Relaxed structures: Tl2SiF6

In Tl2SiF6, one Tl atom in 8 was replaced by Zn, Hg or Pb. All runs used one cell of 36 atoms, in which the atoms and the lattice relaxed.

Zn substituting for Tl in Tl2SiF6 (Fm-3m), 1 in 8, spin-polarized, relaxed in PBEsol (VASP):
{"group": "R3m", "cell": {"a": 11.765, "c": 14.968}, "sites": [["F", "9b", 0.0688, 0.1377, 0.4465], ["F", "9b", 0.097, 0.1941, 0.8904], ["F", "9b", 0.1373, 0.0687, 0.5778], ["F", "9b", 0.1776, 0.0888, 0.1079], ["F", "18c", 0.0389, 0.2812, 0.7619], ["F", "18c", 0.0967, 0.3995, 0.9013], ["Si", "3a", 0, 0, 0.512], ["Si", "9b", 0.1698, 0.3395, 0.8332], ["Tl", "3a", 0, 0, 0.7517], ["Tl", "9b", 0.1669, 0.3337, 0.5868], ["Tl", "9b", 0.178, 0.356, 0.0736], ["Zn", "3a", 0, 0, 0.1897]]}

Hg substituting for Tl in Tl2SiF6 (Fm-3m), 1 in 8, spin-polarized, relaxed in PBEsol (VASP):
{"group": "P-43m", "cell": {"a": 8.357}, "sites": [["F", "12i", 0.0425, 0.2474, 0.7526], ["F", "12i", 0.2478, 0.2478, 0.5477], ["Hg", "1a", 0, 0, 0], ["Si", "4e", 0.2472, 0.2472, 0.7528], ["Tl", "1b", 0.5, 0.5, 0.5], ["Tl", "3c", 0, 0.5, 0.5], ["Tl", "3d", 0, 0, 0.5]]}

Pb substituting for Tl in Tl2SiF6 (Fm-3m), 1 in 8, spin-polarized, relaxed in PBEsol (VASP):
36
Lattice="0 -7.1354 4.611 5.8231 3.7728 4.898 -5.8231 3.7728 4.898" pbc="T T T"
F -0.048 -1.36 1.046
Tl -0.053 0.154 3.59
F -1.691 -2.31 3.728
F 1.689 -2.05 3.877
F 2.907 0.035 3.877
F -1.117 2.768 3.86
F -2.917 -0.253 4.052
Si -0.072 3.698 4.829
Si 2.907 -1.362 4.866
F -0.989 -6.274 5.517
F -4.408 4.331 5.69
F -1.425 4.331 5.69
Tl 0.169 -3.599 5.752
F 2.907 -2.754 5.865
F -1.719 -1.251 5.911
F 1.696 -0.664 5.854
F 4.117 -0.664 5.854
F 0.038 2.413 5.944
Tl 2.907 1.96 6.039
Tl -2.917 1.756 6.179
F -0.227 -2.114 8.346
Pb -2.917 -1.857 8.257
Tl 2.907 -1.555 8.423
Tl 0.043 3.927 8.488
F 1.265 -4.017 8.554
F 4.549 -4.017 8.554
F 1.681 1.462 8.626
F -1.699 1.722 8.775
F 1.107 6.541 8.758
Si 2.907 1.978 9.693
Si 0.062 7.471 9.727
F 0.979 -2.502 10.415
F 2.907 0.445 10.434
Tl -0.179 0.174 10.65
F 1.709 2.522 10.809
F 0.217 1.659 13.244
